Crystal record: MgZnSi2P3N (P1)

This crystal was built from MgZnSi2N4 (P21; itself made from MgSiN2 by substitution) by replacing 75% of the N by P in an ordered pattern.

Method
PBE: plane-wave DFT, gave the structure
HSE06: hybrid DFT, at the PBE geometry
SevenNet-l3i5: machine-learned potential, relaxed for itself

Computing times, on virtual CPUs of a shared Intel Xeon (Granite Rapids) server
Method | k-points | One run
PBE | 5×5×4 | 3.7 min on 1 CPU
r2SCAN | 5×5×4 | 2.7 min on 1 CPU
HSE06 | 3×3×2 | 11 min on 1 CPU
SevenNet-l3i5 | n/a | under 1 s on 1 CPU
One run is the wall time to compute the 16-atom cell from scratch, at fixed geometry with those k-points, plus any analysis of its bands, orbitals and charges, which differs between methods.

The HSE06 k-mesh misses a band edge, which was reached by a step of 0.12 eV along the PBE bands. The formation energy's elemental references include orthorhombic P.

Properties
Method | Band gap (eV) | Formation energy (eV/atom) | Volume per atom (Å³) | Harmonic-mean electron mass (m_e)
PBE | 1.43 | −0.449 | 17.48 | 0.294
HSE06 | 2.27 | n/a | n/a | n/a
SevenNet-l3i5 | n/a | −0.432 | 17.63 | n/a

In PBE the gap is indirect; the valence edge is mainly P p.

Stability
Its PBE energy of mixing from MgZnSi2N4 and MgZnSi2P4 in the P21 structure is +72 meV/atom.

Structure
The crystal is triclinic (P1). Its primitive cell in POSCAR format:
MgZnSi2P3N
1.0
6.3439 -0.0445 0.005
0.0421 -5.9076 0.0951
-0.0066 0.1205 -7.4649
P N Mg Si Zn
6 2 2 4 2
Direct
0.5979 0.3992 0.1334
0.3887 0.903 0.8482
0.9079 0.8873 0.6272
0.1149 0.3907 0.3609
0.5716 0.3658 0.6114
0.9569 0.8649 0.1162
0.0426 0.3479 0.8996
0.4458 0.8485 0.4021
0.5667 0.9676 0.1564
0.3507 0.476 0.8762
0.0603 0.0476 0.8716
0.9408 0.4817 0.0986
0.4395 0.5471 0.3777
0.5597 0.983 0.5934
0.9235 0.4862 0.6461
0.1324 0.9877 0.381